Relaxed structures: Cd2SeTe

Films of Cd2SeTe with (100) faces were cut to different thicknesses. Each has the bulk's composition, and bare surfaces. Indices refer to the conventional cell of the ordered crystal (Pmn21). On the hexagonal axes of the simpler crystal in which Se and Te aren't told apart, (100) is of the type {11-20}. The in-plane lattice was held at the bulk's, and all atoms relaxed.

Cd2SeTe (Pmn21), relaxed in r2SCAN (VASP):
{"group": "Pmn2_1", "cell": {"a": 4.487, "b": 7.773, "c": 7.331}, "sites": [["Cd", "2a", 0, 0.0983, 0.9862], ["Cd", "2a", 0, 0.4298, 0.5141], ["Se", "2a", 0, 0.4252, 0.8798], ["Te", "2a", 0, 0.0908, 0.3716]]}

Cd2SeTe (Pmn21), relaxed in PBEsol+D3(BJ) (SIESTA):
{"group": "Pmn2_1", "cell": {"a": 4.42, "b": 7.655, "c": 7.224}, "sites": [["Cd", "2a", 0, 0.098, 0.9851], ["Cd", "2a", 0, 0.4299, 0.5153], ["Se", "2a", 0, 0.4264, 0.8805], ["Te", "2a", 0, 0.0916, 0.3708]]}

The (100) surface of Cd2SeTe (Pmn21), 4.4 Å film, relaxed in r2SCAN (VASP):
8
Lattice="7.7726 0 0 0 7.3315 0 0 0 15.2242" pbc="T T F"
Te 7.104 6.282 6.13
Se 4.55 2.622 6.409
Cd 4.856 0.166 7.222
Cd 6.725 3.773 7.267
Cd 1.048 0.107 7.957
Cd 2.916 3.832 8.002
Se 3.223 6.288 8.815
Te 0.669 2.616 9.094

The (100) surface of Cd2SeTe (Pmn21), 4.4 Å film, relaxed in PBEsol (VASP):
8
Lattice="7.6973 0 0 0 7.2666 0 0 0 15.2242" pbc="T T F"
Te 7.015 6.226 6.136
Se 4.522 2.598 6.394
Cd 4.791 0.166 7.239
Cd 6.673 3.739 7.281
Cd 1.025 0.106 7.944
Cd 2.907 3.799 7.985
Se 3.175 6.231 8.83
Te 0.683 2.593 9.088

The (100) surface of Cd2SeTe (Pmn21), 4.4 Å film, relaxed in PBEsol+D3(BJ) (SIESTA):
8
Lattice="7.6559 0 0 0 7.2242 0 0 0 15.2242" pbc="T T F"
Te 7.017 6.194 6.084
Se 4.45 2.588 6.31
Cd 4.785 0.167 7.243
Cd 6.612 3.706 7.268
Cd 1.044 0.094 7.956
Cd 2.871 3.779 7.981
Se 3.206 6.2 8.914
Te 0.639 2.582 9.14

The (100) surface of Cd2SeTe (Pmn21), 6.7 Å film, relaxed in r2SCAN (VASP):
12
Lattice="7.7726 0 0 0 7.3315 0 0 0 17.4485" pbc="T T F"
Te 7.262 6.394 6.216
Se 4.327 2.701 6.417
Cd 6.609 3.805 6.895
Cd 4.882 0.236 6.988
Te 0.627 2.628 8.724
Cd 3.343 3.582 8.724
Se 3.287 6.324 8.724
Cd 0.647 7.054 8.724
Cd 4.882 0.236 10.46
Cd 6.609 3.805 10.554
Se 4.327 2.701 11.031
Te 7.262 6.394 11.232

The (100) surface of Cd2SeTe (Pmn21), 6.7 Å film, relaxed in PBEsol (VASP):
12
Lattice="7.6973 0 0 0 7.2666 0 0 0 17.4485" pbc="T T F"
Te 7.193 6.336 6.235
Se 4.28 2.679 6.423
Cd 6.547 3.769 6.928
Cd 4.835 0.235 7.018
Te 0.641 2.6 8.724
Cd 3.333 3.552 8.724
Se 3.237 6.264 8.724
Cd 0.621 6.996 8.724
Cd 4.835 0.235 10.43
Cd 6.547 3.769 10.52
Se 4.28 2.679 11.026
Te 7.193 6.336 11.213

The (100) surface of Cd2SeTe (Pmn21), 6.7 Å film, relaxed in PBEsol+D3(BJ) (SIESTA):
12
Lattice="7.6559 0 0 0 7.2242 0 0 0 17.4485" pbc="T T F"
Te 7.21 6.315 6.194
Se 4.198 2.679 6.371
Cd 6.487 3.756 6.913
Cd 4.833 0.241 7.002
Te 0.612 2.575 8.724
Cd 3.326 3.497 8.724
Se 3.246 6.216 8.724
Cd 0.612 6.918 8.724
Cd 4.833 0.241 10.447
Cd 6.487 3.756 10.536
Se 4.198 2.679 11.077
Te 7.21 6.315 11.254

The (100) surface of Cd2SeTe (Pmn21), 8.9 Å film, relaxed in r2SCAN (VASP):
16
Lattice="7.7726 0 0 0 7.3315 0 0 0 19.6727" pbc="T T F"
Te 7.235 6.403 6.096
Se 4.43 2.71 6.445
Cd 6.671 3.866 7.012
Cd 4.954 0.262 7.112
Cd 0.732 7.137 8.487
Cd 3.358 3.636 8.653
Se 3.295 6.346 8.746
Te 0.673 2.658 8.807
Se 4.478 2.68 10.926
Te 7.1 6.324 10.866
Cd 4.415 7.301 11.02
Cd 7.04 3.471 11.186
Cd 2.819 3.927 12.56
Cd 1.102 0.2 12.661
Se 3.342 6.376 13.228
Te 0.537 2.737 13.577

The (100) surface of Cd2SeTe (Pmn21), 8.9 Å film, relaxed in PBEsol (VASP):
16
Lattice="7.6973 0 0 0 7.2666 0 0 0 19.6727" pbc="T T F"
Te 7.165 6.346 6.127
Se 4.383 2.69 6.459
Cd 4.905 0.262 7.145
Cd 6.608 3.831 7.052
Cd 0.711 7.074 8.505
Cd 3.338 3.602 8.666
Te 0.677 2.632 8.821
Se 3.253 6.287 8.757
Se 4.444 2.654 10.915
Te 7.02 6.265 10.852
Cd 4.359 7.236 11.006
Cd 6.986 3.441 11.168
Cd 2.793 3.895 12.527
Cd 1.09 0.198 12.621
Se 3.314 6.323 13.214
Te 0.533 2.713 13.546

The (100) surface of Cd2SeTe (Pmn21), 8.9 Å film, relaxed in PBEsol+D3(BJ) (SIESTA):
16
Lattice="7.6559 0 0 0 7.2242 0 0 0 19.6727" pbc="T T F"
Te 7.165 6.318 6.074
Se 4.337 2.687 6.404
Cd 6.563 3.827 7.085
Cd 4.925 0.281 7.177
Cd 0.72 7.017 8.469
Cd 3.329 3.559 8.645
Se 3.253 6.239 8.77
Te 0.669 2.606 8.861
Te 6.986 6.218 10.812
Se 4.403 2.627 10.903
Cd 4.326 7.171 11.027
Cd 6.936 3.405 11.203
Cd 2.731 3.893 12.495
Cd 1.093 0.215 12.588
Se 3.319 6.299 13.269
Te 0.491 2.706 13.599
